Relaxed structures: Co2Ag3Cu3

In Co2Ag3Cu3, a fraction x of the Co atoms was replaced by Ru. Every composition used one cell of 16 atoms with 4 of these sites, and the atoms and the lattice relaxed.

Co2Ag3Cu3 (C2/m), spin-polarized, relaxed in PBEsol:
{"group": "C2/m", "cell": {"a": 4.62, "b": 2.662, "c": 17.348, "beta": 95.13}, "sites": [["Ag", "2d", 0, 0.5, 0.5], ["Ag", "4i", 0.2474, 0.5, 0.2426], ["Co", "4i", 0.1288, 0.5, 0.8866], ["Cu", "2a", 0, 0, 0], ["Cu", "4i", 0.1236, 0, 0.3711]]}

Co3RuAg6Cu6 (Pm), spin-polarized, relaxed in r2SCAN (doubtful):
{"group": "Pm", "cell": {"a": 4.653, "b": 2.691, "c": 17.778, "beta": 94.77}, "sites": [["Ag", "1a", 0.2457, 0, 0.7505], ["Ag", "1a", 0.498, 0, 0.4984], ["Ag", "1a", 0.7508, 0, 0.2459], ["Ag", "1b", 0.2506, 0.5, 0.2456], ["Ag", "1b", 0.745, 0.5, 0.7531], ["Ag", "1b", 0.9983, 0.5, 0.4995], ["Co", "1a", 0.377, 0, 0.1165], ["Co", "1a", 0.6289, 0, 0.8858], ["Co", "1b", 0.8736, 0.5, 0.1166], ["Cu", "1a", 0.0023, 0, 0.0037], ["Cu", "1a", 0.1239, 0, 0.3724], ["Cu", "1a", 0.8694, 0, 0.6258], ["Cu", "1b", 0.3743, 0.5, 0.6254], ["Cu", "1b", 0.5076, 0.5, 0.0028], ["Cu", "1b", 0.6245, 0.5, 0.3722], ["Ru", "1b", 0.13, 0.5, 0.8858]]}

CoRuAg3Cu3 (P2/m), spin-polarized, relaxed in r2SCAN (doubtful):
{"group": "P2/m", "cell": {"a": 4.668, "b": 2.693, "c": 17.9, "beta": 94.56}, "sites": [["Ag", "1f", 0, 0.5, 0.5], ["Ag", "1g", 0.5, 0, 0.5], ["Ag", "2m", 0.2439, 0, 0.7493], ["Ag", "2n", 0.257, 0.5, 0.248], ["Co", "2m", 0.3732, 0, 0.116], ["Cu", "1a", 0, 0, 0], ["Cu", "1e", 0.5, 0.5, 0], ["Cu", "2m", 0.13, 0, 0.3743], ["Cu", "2n", 0.374, 0.5, 0.6254], ["Ru", "2n", 0.1293, 0.5, 0.8835]]}

CoRu3Ag6Cu6 (Pm), spin-polarized, relaxed in r2SCAN (doubtful):
{"group": "Pm", "cell": {"a": 4.693, "b": 2.705, "c": 17.932, "beta": 94.88}, "sites": [["Ag", "1a", 0.2446, 0, 0.7484], ["Ag", "1a", 0.4978, 0, 0.4998], ["Ag", "1a", 0.7519, 0, 0.2513], ["Ag", "1b", 0.2523, 0.5, 0.252], ["Ag", "1b", 0.7438, 0.5, 0.7515], ["Ag", "1b", 0.9983, 0.5, 0.5015], ["Co", "1a", 0.6286, 0, 0.8828], ["Cu", "1a", 0.0016, 0, 0.9981], ["Cu", "1a", 0.1231, 0, 0.3759], ["Cu", "1a", 0.8679, 0, 0.6258], ["Cu", "1b", 0.3748, 0.5, 0.6252], ["Cu", "1b", 0.5064, 0.5, 0.9975], ["Cu", "1b", 0.6267, 0.5, 0.3756], ["Ru", "1a", 0.3754, 0, 0.1164], ["Ru", "1b", 0.1311, 0.5, 0.8821], ["Ru", "1b", 0.8759, 0.5, 0.1161]]}

Ru2Ag3Cu3 (C2/m), relaxed in PBEsol:
{"group": "C2/m", "cell": {"a": 4.675, "b": 2.691, "c": 17.741, "beta": 95.18}, "sites": [["Ag", "2d", 0, 0.5, 0.5], ["Ag", "4i", 0.2496, 0.5, 0.2511], ["Cu", "2a", 0, 0, 0], ["Cu", "4i", 0.1246, 0, 0.375], ["Ru", "4i", 0.1284, 0.5, 0.883]]}

Ru2Ag3Cu3 (C2/m), relaxed in r2SCAN:
{"group": "C2/m", "cell": {"a": 4.7, "b": 2.707, "c": 17.919, "beta": 95.12}, "sites": [["Ag", "2d", 0, 0.5, 0.5], ["Ag", "4i", 0.2489, 0.5, 0.251], ["Cu", "2a", 0, 0, 0], ["Cu", "4i", 0.1243, 0, 0.3749], ["Ru", "4i", 0.1289, 0.5, 0.8838]]}
